Ca2LaBiO6 (R-3)

The starting structure is a calculated one from the Alexandria database (agm002298633).

Structure relaxed by HSE06 in our DFT code. Relaxed separately: the machine-learned potential SevenNet-l3i5, r2SCAN+rVV10 (our DFT code) and PBEsol (our DFT code).

Computing times, on virtual CPUs of a shared AMD EPYC server
Method | k-points | One run
HSE06 (our DFT code) | 6×6×6 | 69 s on 4 CPUs
HSE06 (VASP) | 2×2×2 | not given
PBEsol (our DFT code) | 6×6×6 | 35 s on 1 CPU
r2SCAN (our DFT code) | 6×6×6 | 62 s on 1 CPU
MS1 (VASP) | 6×6×6 | not given
r2SCAN+rVV10 (our DFT code) | 6×6×6 | 40 s on 1 CPU
HISS+SOC (our DFT code) | 3×3×3 | 3.3 min on 2 CPUs
SevenNet-l3i5 | n/a | under 1 s on 1 CPU
One run is the wall time to compute the 10-atom cell from scratch, at fixed geometry with those k-points, plus any analysis of its bands, orbitals and charges, which differs between methods. Semilocal runs correct the energies, forces and stresses of HSE06 (VASP) for a coarse k-mesh, and a single run's time leaves them out.

The crystal is trigonal, R-3 (No. 148, hexagonal axes), with a = 5.992 Å, c = 14.738 Å. Its sites are O 18f (0.0445, 0.4014, 0.2535); Ca 6c (0, 0, 0.2838); La 3a (0, 0, 0); Bi 3b (0, 0, 1/2). Ca has 6 O at 2.33 to 2.53 Å; La has 6 O at 2.40 Å; Bi has 6 O at 2.10 Å.

At 0 K, PBEsol finds no imaginary vibration at the zone centre.

Property | Method and value
Formation energy (eV/atom) | HSE06 gives −2.391, SevenNet-l3i5 gives −2.380, r2SCAN+rVV10 gives −2.630, PBEsol gives −2.437
Mean static permittivity | PBEsol gives 16.4
Bulk modulus (GPa) | SevenNet-l3i5 gives 99, PBEsol gives 111
Mean electronic permittivity | PBEsol gives 4.60
Shear modulus (GPa) | SevenNet-l3i5 gives 52, PBEsol gives 56